Relaxed structures: PdPbF6

In PdPbF6, every Pb atom was replaced by Si, Ge or Sn. Each began in the structure of PdPbF6, and the atoms and the lattice relaxed within its symmetry.

PdPbF6 (R-3m), relaxed in LDA (VASP):
{"group": "R-3m", "cell": {"a": 7.069, "c": 6.834}, "sites": [["F", "18h", 0.0927, 0.5463, 0.3421], ["Pb", "3a", 0, 0, 0], ["Pd", "3b", 0, 0, 0.5]]}

PdPbF6 (R-3m), relaxed in MS0 (VASP):
{"group": "R-3m", "cell": {"a": 7.299, "c": 7.019}, "sites": [["F", "18h", 0.0964, 0.5482, 0.3372], ["Pb", "3a", 0, 0, 0], ["Pd", "3b", 0, 0, 0.5]]}

PdSiF6 (R-3m), unstable to distortion according to a learned potential, relaxed in MS0 (VASP) (doubtful: it relaxed to a cell whose proportions differ from the given one's by over 8%):
{"group": "R-3m", "cell": {"a": 9.618, "c": 5.553}, "sites": [["F", "18h", 0.0818, 0.1635, 0.8145], ["Pd", "3b", 0, 0, 0.5], ["Si", "3a", 0, 0, 0]]}

PdGeF6 (R-3m), unstable to distortion according to a learned potential, relaxed in PBEsol (our DFT code) (doubtful):
{"group": "R-3m", "cell": {"a": 8.871, "c": 5.96}, "sites": [["F", "18h", 0.0961, 0.1923, 0.7058], ["Ge", "3a", 0, 0, 0], ["Pd", "3b", 0, 0, 0.5]]}

PdGeF6 (R-3m), unstable to distortion according to a learned potential, relaxed in r2SCAN (GPAW) (doubtful: it relaxed to a cell whose proportions differ from the given one's by over 8%):
{"group": "R-3m", "cell": {"a": 8.305, "c": 6.09}, "sites": [["F", "18h", 0.1023, 0.2047, 0.7033], ["Ge", "3a", 0, 0, 0], ["Pd", "3b", 0, 0, 0.5]]}

PdGeF6 (R-3m), unstable to distortion according to a learned potential, relaxed in MS0 (VASP) (doubtful: it relaxed to a cell whose proportions differ from the given one's by over 8%):
{"group": "R-3m", "cell": {"a": 8.198, "c": 6.128}, "sites": [["F", "18h", 0.1034, 0.2067, 0.7015], ["Ge", "3a", 0, 0, 0], ["Pd", "3b", 0, 0, 0.5]]}

PdSnF6 (R-3m), unstable to distortion according to a learned potential, relaxed in LDA (VASP):
{"group": "R-3m", "cell": {"a": 6.997, "c": 6.828}, "sites": [["F", "18h", 0.0901, 0.5451, 0.3429], ["Pd", "3b", 0, 0, 0.5], ["Sn", "3a", 0, 0, 0]]}

PdSnF6 (R-3m), unstable to distortion according to a learned potential, relaxed in r2SCAN (GPAW):
{"group": "R-3m", "cell": {"a": 7.243, "c": 6.943}, "sites": [["F", "18h", 0.0948, 0.5474, 0.3407], ["Pd", "3b", 0, 0, 0.5], ["Sn", "3a", 0, 0, 0]]}

PdSnF6 (R-3m), unstable to distortion according to a learned potential, relaxed in MS0 (VASP):
{"group": "R-3m", "cell": {"a": 7.211, "c": 6.98}, "sites": [["F", "18h", 0.0937, 0.5469, 0.3385], ["Pd", "3b", 0, 0, 0.5], ["Sn", "3a", 0, 0, 0]]}

PdSnF6 (R-3m), held on the lattice of PdPbF6, relaxed in MS0 (VASP):
{"group": "R-3m", "cell": {"a": 7.298, "c": 7.02}, "sites": [["F", "18h", 0.0963, 0.5481, 0.3381], ["Pd", "3b", 0, 0, 0.5], ["Sn", "3a", 0, 0, 0]]}
